Tetragonal Sr2CuInO3S from first principles

The starting structure is a calculated one from the Materials Cloud three-dimensional crystals database, as copied in the data set Massive Atomic Diversity.

Method
We optimised the atoms and lattice with plane-wave HSE06 in VASP, keeping the symmetry. For comparison we relaxed it with r2SCAN (VASP).

Computing times, on virtual CPUs of a shared Intel Xeon server
Method | k-points | One run
HSE06 (VASP) | 3×3×1 | not given
r2SCAN (VASP) | 6×6×2 | not given
SCAN (GPAW) | 6×6×2 | 22 min on 8 CPUs
M06-SX (VASP) | 3×3×1 | not given
One run is the wall time to compute the 16-atom cell from scratch, at fixed geometry with those k-points, plus any analysis of its bands, orbitals and charges, which differs between methods. Semilocal runs correct the energies, forces and stresses of HSE06 (VASP) for a coarse k-mesh, and a single run's time leaves them out.

The formation energy's elemental references include the S8 molecule. Optical values are for the mean permittivity over polarisations, from direct transitions, broadened by 0.1 eV or more, and lack excitons, local fields and phonons. They have a k-mesh of their own (10×10×4), which can leave them a few per cent off. For HSE06 they come from its own bands, often on a coarser mesh. The onset of absorption is not the band gap. In tests on known crystals, it was typically 23% too low in PBEsol and 8% too low in r2SCAN, but 9% too high with the hybrid HSE06. The HSE06 k-mesh is coarse, which can put its gap about 0.1 eV off.

Structure
The crystal is tetragonal (P4/nmm). Its primitive cell in POSCAR format:
Sr2CuInO3S
1.0
4.096 0 0
0 4.096 0
0 0 15.573
O S Cu Sr In
6 2 2 4 2
Direct
0.5 0 0.5651
0 0.5 0.4349
0 0 0.2768
0.5 0.5 0.7232
0.5 0.5 0.2768
0 0 0.7232
0.5 0 0.9145
0 0.5 0.0855
0 0 0
0.5 0.5 0
0.5 0 0.1776
0 0.5 0.8224
0.5 0 0.4137
0 0.5 0.5863
0.5 0 0.6991
0 0.5 0.3009

Properties
Method | Band gap (eV) | Formation energy (eV/atom) | Volume per atom (Å³) | Onset of strong absorption (10 per μm), in eV
HSE06 | 2.01 | −1.933 | 16.33 | 4.12
r2SCAN | 1.19 | −2.076 | 16.30 | 3.17

In HSE06 the gap is direct; the valence edge is mainly Cu d and S p. VdW-DF-cx in the program VASP disagrees on the band gap, giving 0.68 eV. mBJ in the program VASP has no result, as it failed a test of convergence.

Experiment
The measured lattice constant a is 4.09239 Å (Malik et al., 2024), while HSE06 gives 4.096 Å. The measured lattice constant c is 15.5281 Å (Malik et al., 2024), while HSE06 gives 15.573 Å. The measured band gap is 2.29 eV (Malik et al., 2024), while HSE06 gives 2.01 eV.

Stability
At 0 K, the machine-learned potential MACE-MPA-0 finds it unstable, with imaginary vibration at the zone centre (down to 70i cm⁻¹).